Relaxed structures: TiC

In TiC, a fraction x of the Ti atoms was replaced by Hf. Every composition used one cell of 16 atoms with 8 of these sites, and the atoms and the lattice relaxed.

HfTi3C4 (Cmce), relaxed in PBEsol (GPAW):
{"group": "Cmce", "cell": {"a": 6.163, "b": 10.643, "c": 5.454}, "sites": [["C", "8e", 0.25, 0.088, 0.25], ["C", "8f", 0, 0.1697, 0.7413], ["Hf", "4a", 0, 0, 0], ["Ti", "4b", 0, 0, 0.5], ["Ti", "8c", 0.25, 0.25, 0]]}

Hf5Ti3C8 (C2/m), unstable to distortion according to a learned potential, relaxed in PBEsol (GPAW):
{"group": "C2/m", "cell": {"a": 10.968, "b": 6.324, "c": 5.6, "beta": 90.01}, "sites": [["C", "4i", 0.1681, 0.5, 0.2554], ["C", "4i", 0.1705, 0, 0.2618], ["C", "8j", 0.0838, 0.2542, 0.753], ["Hf", "2a", 0, 0, 0], ["Hf", "2c", 0, 0, 0.5], ["Hf", "2d", 0, 0.5, 0.5], ["Hf", "4e", 0.25, 0.25, 0], ["Ti", "2b", 0, 0.5, 0], ["Ti", "4f", 0.25, 0.25, 0.5]]}

Hf3TiC4 (Cmce), relaxed in PBEsol (GPAW):
{"group": "Cmce", "cell": {"a": 6.386, "b": 11.041, "c": 5.646}, "sites": [["C", "8e", 0.25, 0.0813, 0.25], ["C", "8f", 0, 0.1634, 0.7567], ["Hf", "4b", 0, 0, 0.5], ["Hf", "8c", 0.25, 0.25, 0], ["Ti", "4a", 0, 0, 0]]}

HfC (P63/mmc), relaxed in r2SCAN (VASP):
{"group": "P6_3/mmc", "cell": {"a": 3.256, "c": 5.725}, "sites": [["C", "2c", "1/3", "2/3", 0.25], ["Hf", "2a", 0, 0, 0]]}

HfC (P63/mmc), relaxed in PBEsol (GPAW):
{"group": "P6_3/mmc", "cell": {"a": 3.24, "c": 5.73}, "sites": [["C", "2c", "1/3", "2/3", 0.25], ["Hf", "2a", 0, 0, 0]]}
